Relaxed structures: Rb2Co2NiS4

One point defect at a time was put into Rb2Co2NiS4: Co vacancy; Ni-on-Co antisite; Ni vacancy. The perfect cell has 36 atoms. Its lattice was held, and the atoms relaxed.

Rb2Co2NiS4 (Fmmm), spin-polarized, relaxed in PBEsol:
{"group": "Fmmm", "cell": {"a": 5.64, "b": 9.817, "c": 13.9}, "sites": [["Co", "8e", 0.25, 0.25, 0], ["Ni", "4a", 0, 0, 0], ["Rb", "8i", 0, 0, 0.3405], ["S", "16m", 0, 0.1662, 0.1042]]}

Rb2Co2NiS4 (Fmmm), spin-polarized, relaxed in r2SCAN+rVV10:
{"group": "Fmmm", "cell": {"a": 5.737, "b": 9.851, "c": 13.664}, "sites": [["Co", "8e", 0.25, 0.25, 0], ["Ni", "4a", 0, 0, 0], ["Rb", "8i", 0, 0, 0.3365], ["S", "16m", 0, 0.1667, 0.1067]]}

A neutral Co vacancy in Rb2Co2NiS4 (Fmmm), 36-atom cell, spin-polarized, relaxed in r2SCAN:
{"group": "C2/m", "cell": {"a": 15.201, "b": 14.013, "c": 9.895, "beta": 130.61}, "sites": [["Co", "2a", 0, 0, 0], ["Co", "2b", 0, 0.5, 0], ["Co", "2c", 0, 0, 0.5], ["Co", "4i", 0.2434, 0, 0.2305], ["Co", "4i", 0.2494, 0, 0.7406], ["Ni", "4i", 0.1234, 0, 0.37], ["Ni", "4i", 0.1359, 0.5, 0.8986], ["Rb", "8j", 0.1184, 0.3447, 0.3922], ["Rb", "8j", 0.1217, 0.1693, 0.8668], ["S", "8j", 0.1229, 0.104, 0.5356], ["S", "8j", 0.1232, 0.1047, 0.2051], ["S", "8j", 0.1276, 0.3953, 0.0548], ["S", "8j", 0.1429, 0.3919, 0.7454]]}

A neutral Co vacancy in Rb2Co2NiS4 (Fmmm), 36-atom cell, spin-polarized, relaxed in PBEsol:
{"group": "C2/m", "cell": {"a": 14.953, "b": 13.9, "c": 9.817, "beta": 131.03}, "sites": [["Co", "2a", 0, 0, 0], ["Co", "2b", 0, 0.5, 0], ["Co", "2d", 0, 0.5, 0.5], ["Co", "4i", 0.242, 0.5, 0.2551], ["Co", "4i", 0.2494, 0.5, 0.7544], ["Ni", "4i", 0.1228, 0.5, 0.8754], ["Ni", "4i", 0.1334, 0, 0.3752], ["Rb", "8j", 0.1203, 0.1536, 0.8524], ["Rb", "8j", 0.1225, 0.3345, 0.3769], ["S", "8j", 0.1236, 0.3957, 0.7103], ["S", "8j", 0.1239, 0.3951, 0.0415], ["S", "8j", 0.1267, 0.105, 0.2038], ["S", "8j", 0.1383, 0.1066, 0.5419]]}

A neutral Co vacancy in Rb2Co2NiS4 (Fmmm), 36-atom cell, spin-polarized, relaxed in r2SCAN+rVV10:
{"group": "C2/m", "cell": {"a": 15.123, "b": 13.664, "c": 9.851, "beta": 130.65}, "sites": [["Co", "2a", 0, 0, 0], ["Co", "2b", 0, 0.5, 0], ["Co", "2c", 0, 0, 0.5], ["Co", "4i", 0.2444, 0, 0.2334], ["Co", "4i", 0.2497, 0, 0.7423], ["Ni", "4i", 0.1237, 0, 0.371], ["Ni", "4i", 0.1347, 0.5, 0.8955], ["Rb", "8j", 0.1188, 0.3427, 0.3896], ["Rb", "8j", 0.1222, 0.1687, 0.8685], ["S", "8j", 0.1233, 0.1076, 0.2057], ["S", "8j", 0.1234, 0.1067, 0.5369], ["S", "8j", 0.1271, 0.3925, 0.0528], ["S", "8j", 0.1407, 0.3895, 0.7404]]}

A neutral Ni-on-Co antisite in Rb2Co2NiS4 (Fmmm), 36-atom cell, spin-polarized, relaxed in r2SCAN:
{"group": "C2/m", "cell": {"a": 15.201, "b": 14.013, "c": 9.895, "beta": 130.61}, "sites": [["Co", "2a", 0, 0, 0], ["Co", "2b", 0, 0.5, 0], ["Co", "2c", 0, 0, 0.5], ["Co", "4i", 0.247, 0, 0.2469], ["Co", "4i", 0.2498, 0.5, 0.2497], ["Ni", "2d", 0, 0.5, 0.5], ["Ni", "4i", 0.1268, 0, 0.3776], ["Ni", "4i", 0.1273, 0.5, 0.8779], ["Rb", "8j", 0.1247, 0.1627, 0.8748], ["Rb", "8j", 0.1248, 0.3379, 0.3759], ["S", "8j", 0.1238, 0.1042, 0.2084], ["S", "8j", 0.125, 0.3961, 0.0418], ["S", "8j", 0.1253, 0.1039, 0.5424], ["S", "8j", 0.1255, 0.3968, 0.7084]]}

A neutral Ni-on-Co antisite in Rb2Co2NiS4 (Fmmm), 36-atom cell, spin-polarized, relaxed in PBEsol:
{"group": "C2/m", "cell": {"a": 14.953, "b": 13.9, "c": 9.817, "beta": 131.03}, "sites": [["Co", "2a", 0, 0, 0], ["Co", "2b", 0, 0.5, 0], ["Co", "2d", 0, 0.5, 0.5], ["Co", "4i", 0.2454, 0.5, 0.2483], ["Co", "4i", 0.2497, 0.5, 0.7507], ["Ni", "2c", 0, 0, 0.5], ["Ni", "4i", 0.1241, 0.5, 0.8745], ["Ni", "4i", 0.1288, 0, 0.377], ["Rb", "8j", 0.1246, 0.3398, 0.3754], ["Rb", "8j", 0.1247, 0.159, 0.8734], ["S", "8j", 0.124, 0.3955, 0.0402], ["S", "8j", 0.1247, 0.3958, 0.709], ["S", "8j", 0.1255, 0.1042, 0.2083], ["S", "8j", 0.1262, 0.1034, 0.5419]]}

A neutral Ni-on-Co antisite in Rb2Co2NiS4 (Fmmm), 36-atom cell, spin-polarized, relaxed in r2SCAN+rVV10:
{"group": "C2/m", "cell": {"a": 15.123, "b": 13.664, "c": 9.851, "beta": 130.65}, "sites": [["Co", "2a", 0, 0, 0], ["Co", "2b", 0, 0.5, 0], ["Co", "2c", 0, 0, 0.5], ["Co", "4i", 0.247, 0, 0.2467], ["Co", "4i", 0.2499, 0.5, 0.2499], ["Ni", "2d", 0, 0.5, 0.5], ["Ni", "4i", 0.1267, 0, 0.3773], ["Ni", "4i", 0.1274, 0.5, 0.8781], ["Rb", "8j", 0.1247, 0.1639, 0.8746], ["Rb", "8j", 0.1248, 0.3368, 0.3758], ["S", "8j", 0.1238, 0.1071, 0.2081], ["S", "8j", 0.1251, 0.3933, 0.042], ["S", "8j", 0.1252, 0.1068, 0.5423], ["S", "8j", 0.1255, 0.3939, 0.7084]]}

A neutral Ni vacancy in Rb2Co2NiS4 (Fmmm), 36-atom cell, spin-polarized, relaxed in r2SCAN:
{"group": "Immm", "cell": {"a": 9.895, "b": 11.54, "c": 14.013}, "sites": [["Co", "8n", 0.2447, 0.3753, 0.5], ["Co", "8n", 0.2496, 0.377, 0], ["Ni", "2d", 0, 0.5, 0], ["Ni", "4h", 0, 0.2449, 0.5], ["Rb", "4i", 0, 0, 0.3319], ["Rb", "4j", 0, 0.5, 0.3299], ["Rb", "8l", 0, 0.2386, 0.1575], ["S", "8m", 0.1655, 0.5, 0.1045], ["S", "8m", 0.1855, 0, 0.106], ["S", "16o", 0.1659, 0.2469, 0.3956]]}

A neutral Ni vacancy in Rb2Co2NiS4 (Fmmm), 36-atom cell, spin-polarized, relaxed in PBEsol:
{"group": "Immm", "cell": {"a": 9.817, "b": 11.28, "c": 13.9}, "sites": [["Co", "8n", 0.2415, 0.375, 0.5], ["Co", "8n", 0.2487, 0.1248, 0.5], ["Ni", "2d", 0, 0.5, 0], ["Ni", "4h", 0, 0.2472, 0.5], ["Rb", "4i", 0, 0, 0.3348], ["Rb", "4j", 0, 0.5, 0.3325], ["Rb", "8l", 0, 0.2393, 0.1528], ["S", "8m", 0.1664, 0.5, 0.1041], ["S", "8m", 0.1818, 0, 0.1051], ["S", "16o", 0.165, 0.248, 0.3946]]}

A neutral Ni vacancy in Rb2Co2NiS4 (Fmmm), 36-atom cell, spin-polarized, relaxed in r2SCAN+rVV10:
{"group": "Immm", "cell": {"a": 9.851, "b": 11.474, "c": 13.664}, "sites": [["Co", "8n", 0.2459, 0.3755, 0.5], ["Co", "8n", 0.2497, 0.3768, 0], ["Ni", "2d", 0, 0.5, 0], ["Ni", "4h", 0, 0.2455, 0.5], ["Rb", "4i", 0, 0, 0.3308], ["Rb", "4j", 0, 0.5, 0.3309], ["Rb", "8l", 0, 0.2403, 0.1594], ["S", "8m", 0.1657, 0.5, 0.1073], ["S", "8m", 0.1829, 0, 0.1086], ["S", "16o", 0.1661, 0.2475, 0.3928]]}
